Crystal record: RbVCl6 (R-3)

RbVCl6 was modelled from RbNbCl6 (R-3) by replacing Nb by V.

HSE06: hybrid DFT, gave the structure
r2SCAN: meta-GGA DFT, relaxed for itself
r2SCAN+SOC: meta-GGA DFT, relaxed for itself
PET-OMAD-S: machine-learned potential, relaxed for itself

Computing times, on virtual CPUs of a shared AMD EPYC server
Method | k-points | One run
HSE06 | 5×5×5 | 33 s on 4 CPUs
r2SCAN | 5×5×5 | 38 s on 1 CPU
r2SCAN+SOC | 5×5×5 | 60 s on 1 CPU
PBE0-1/3 | 3×3×3 | 38 s on 1 CPU
PET-OMAD-S | n/a | under 1 s on 1 CPU
One run is the wall time to compute the 8-atom cell from scratch, at fixed geometry with those k-points, plus any analysis of its bands, orbitals and charges, which differs between methods. Semilocal runs correct the energies, forces and stresses of PBE0-1/3 for a coarse k-mesh, and a single run's time leaves them out.

The crystal is trigonal (R-3). Its primitive cell in POSCAR format:
RbVCl6
1.0
4.8524 2.8016 2.8434
-4.8524 2.8016 2.8434
0 -5.6031 2.8434
Cl Rb V
6 1 1
Direct
0.2852 0.5596 0.1976
0.7148 0.4404 0.8024
0.5596 0.1976 0.2852
0.4404 0.8024 0.7148
0.1976 0.2852 0.5596
0.8024 0.7148 0.4404
0 0 0
0.5 0.5 0.5

At 0 K, HSE06 finds no imaginary vibration at the zone centre.

Property | HSE06 | r2SCAN | r2SCAN+SOC | PET-OMAD-S
Band gap (eV) | 2.08 | 1.13 | 1.13 | n/a
Formation energy (eV/atom) | −1.318 | −1.487 | −1.488 | −1.294
Volume per atom (Å³) | 28.99 | 26.39 | 26.39 | 25.13
Bulk modulus (GPa) | n/a | n/a | n/a | 12
Shear modulus (GPa) | n/a | n/a | n/a | 6
Debye temperature from elasticity (K) | n/a | n/a | n/a | 164
Highest TO phonon at Γ (cm⁻¹) | 357 | 346 | n/a | 342

PBE0-1/3 typically makes a semiconductor's gap 1.1 eV too wide. The hybrid PBE0-1/3 in a DFT program disagrees on the band gap, giving 3.48 eV.